Relaxed structures: C4H12CdI2N4O4

In C4H12CdI2N4O4, every O atom was replaced by S or Se. Each began in the structure of C4H12CdI2N4O4, and the atoms and the lattice relaxed within its symmetry.

C4H12CdI2N4O4 (Fdd2), relaxed in rVV10:
{"group": "Fdd2", "cell": {"a": 12.826, "b": 25.723, "c": 8.343}, "sites": [["C", "16b", 0.0011, 0.2458, 0.6292], ["C", "16b", 0.0212, 0.3986, 0.1651], ["Cd", "8a", 0, 0, 0.4335], ["H", "16b", 0.0247, 0.2307, 0.5106], ["H", "16b", 0.0285, 0.3873, 0.4091], ["H", "16b", 0.0367, 0.3781, 0.0514], ["H", "16b", 0.0652, 0.3343, 0.291], ["H", "16b", 0.0985, 0.0131, 0.8103], ["H", "16b", 0.1173, 0.485, 0.5016], ["I", "16b", 0.0328, 0.4143, 0.7157], ["N", "16b", 0.0321, 0.3703, 0.2979], ["N", "16b", 0.1022, 0.2528, 0.1517], ["O", "16b", 0.0053, 0.0544, 0.6658], ["O", "16b", 0.0665, 0.2584, 0.7338]]}
